Relaxed structures: Pt2Zn3Sn2

In Pt2Zn3Sn2, one Zn atom in 18 (9-fold site) was replaced by Al, Ag or In. All runs used one cell of 42 atoms, in which the atoms and the lattice relaxed.

Pt2Zn3Sn2 (P63/mmc), relaxed in r2SCAN:
{"group": "P6_3/mmc", "cell": {"a": 4.333, "c": 15.622}, "sites": [["Pt", "2a", 0, 0, 0], ["Pt", "2d", "1/3", "2/3", 0.75], ["Sn", "4f", "1/3", "2/3", 0.5729], ["Zn", "2c", "1/3", "2/3", 0.25], ["Zn", "4e", 0, 0, 0.1691]]}

Pt2Zn3Sn2 (P63/mmc), relaxed in PBEsol:
{"group": "P6_3/mmc", "cell": {"a": 4.315, "c": 15.559}, "sites": [["Pt", "2a", 0, 0, 0], ["Pt", "2d", "1/3", "2/3", 0.75], ["Sn", "4f", "1/3", "2/3", 0.5729], ["Zn", "2c", "1/3", "2/3", 0.25], ["Zn", "4e", 0, 0, 0.1692]]}

Al substituting for Zn (9-fold site) in Pt2Zn3Sn2 (P63/mmc), 1 in 18, relaxed in r2SCAN:
{"group": "P-62m", "cell": {"a": 7.505, "c": 15.628}, "sites": [["Al", "1a", 0, 0, 0], ["Pt", "1b", 0, 0, 0.5], ["Pt", "2d", "1/3", "2/3", 0.5], ["Pt", "3f", 0, 0.3244, 0], ["Pt", "6i", 0, 0.6665, 0.2502], ["Sn", "2e", 0, 0, 0.3235], ["Sn", "4h", "1/3", "2/3", 0.3232], ["Sn", "6i", 0, 0.3321, 0.1777], ["Zn", "2c", "1/3", "2/3", 0], ["Zn", "3g", 0, 0.3333, 0.5], ["Zn", "6i", 0, 0.6602, 0.0813], ["Zn", "6i", 0, 0.6664, 0.4192]]}

Al substituting for Zn (9-fold site) in Pt2Zn3Sn2 (P63/mmc), 1 in 18, relaxed in PBEsol:
{"group": "P-62m", "cell": {"a": 7.476, "c": 15.562}, "sites": [["Al", "1b", 0, 0, 0.5], ["Pt", "1a", 0, 0, 0], ["Pt", "2c", "1/3", "2/3", 0], ["Pt", "3g", 0, 0.3252, 0.5], ["Pt", "6i", 0, 0.6664, 0.2498], ["Sn", "2e", 0, 0, 0.1766], ["Sn", "4h", "1/3", "2/3", 0.1768], ["Sn", "6i", 0, 0.3321, 0.3222], ["Zn", "2d", "1/3", "2/3", 0.5], ["Zn", "3f", 0, 0.3333, 0], ["Zn", "6i", 0, 0.6601, 0.4188], ["Zn", "6i", 0, 0.6664, 0.0808]]}

Ag substituting for Zn (9-fold site) in Pt2Zn3Sn2 (P63/mmc), 1 in 18, relaxed in r2SCAN:
{"group": "P-62m", "cell": {"a": 7.541, "c": 15.582}, "sites": [["Ag", "1a", 0, 0, 0], ["Pt", "1b", 0, 0, 0.5], ["Pt", "2d", "1/3", "2/3", 0.5], ["Pt", "3f", 0, 0.6478, 0], ["Pt", "6i", 0, 0.3324, 0.2502], ["Sn", "2e", 0, 0, 0.3229], ["Sn", "4h", "1/3", "2/3", 0.3224], ["Sn", "6i", 0, 0.6653, 0.1772], ["Zn", "2c", "1/3", "2/3", 0], ["Zn", "3g", 0, 0.6666, 0.5], ["Zn", "6i", 0, 0.3283, 0.0814], ["Zn", "6i", 0, 0.3337, 0.4191]]}

Ag substituting for Zn (9-fold site) in Pt2Zn3Sn2 (P63/mmc), 1 in 18, relaxed in PBEsol:
{"group": "P-62m", "cell": {"a": 7.508, "c": 15.52}, "sites": [["Ag", "1a", 0, 0, 0], ["Pt", "1b", 0, 0, 0.5], ["Pt", "2d", "1/3", "2/3", 0.5], ["Pt", "3f", 0, 0.6486, 0], ["Pt", "6i", 0, 0.3324, 0.2502], ["Sn", "2e", 0, 0, 0.3228], ["Sn", "4h", "1/3", "2/3", 0.3223], ["Sn", "6i", 0, 0.6655, 0.1772], ["Zn", "2c", "1/3", "2/3", 0], ["Zn", "3g", 0, 0.6666, 0.5], ["Zn", "6i", 0, 0.3278, 0.0811], ["Zn", "6i", 0, 0.3337, 0.4192]]}

In substituting for Zn (9-fold site) in Pt2Zn3Sn2 (P63/mmc), 1 in 18, relaxed in r2SCAN:
{"group": "P-62m", "cell": {"a": 7.563, "c": 15.577}, "sites": [["In", "1a", 0, 0, 0], ["Pt", "1b", 0, 0, 0.5], ["Pt", "2d", "1/3", "2/3", 0.5], ["Pt", "3f", 0, 0.3448, 0], ["Pt", "6i", 0, 0.6671, 0.2508], ["Sn", "2e", 0, 0, 0.3238], ["Sn", "4h", "1/3", "2/3", 0.3229], ["Sn", "6i", 0, 0.3316, 0.1792], ["Zn", "2c", "1/3", "2/3", 0], ["Zn", "3g", 0, 0.3332, 0.5], ["Zn", "6i", 0, 0.6565, 0.0827], ["Zn", "6i", 0, 0.6661, 0.4194]]}

In substituting for Zn (9-fold site) in Pt2Zn3Sn2 (P63/mmc), 1 in 18, relaxed in PBEsol:
{"group": "P-62m", "cell": {"a": 7.533, "c": 15.512}, "sites": [["In", "1b", 0, 0, 0.5], ["Pt", "1a", 0, 0, 0], ["Pt", "2c", "1/3", "2/3", 0], ["Pt", "3g", 0, 0.3449, 0.5], ["Pt", "6i", 0, 0.6671, 0.2492], ["Sn", "2e", 0, 0, 0.1763], ["Sn", "4h", "1/3", "2/3", 0.1771], ["Sn", "6i", 0, 0.3315, 0.3209], ["Zn", "2d", "1/3", "2/3", 0.5], ["Zn", "3f", 0, 0.3332, 0], ["Zn", "6i", 0, 0.6569, 0.4174], ["Zn", "6i", 0, 0.6661, 0.0805]]}
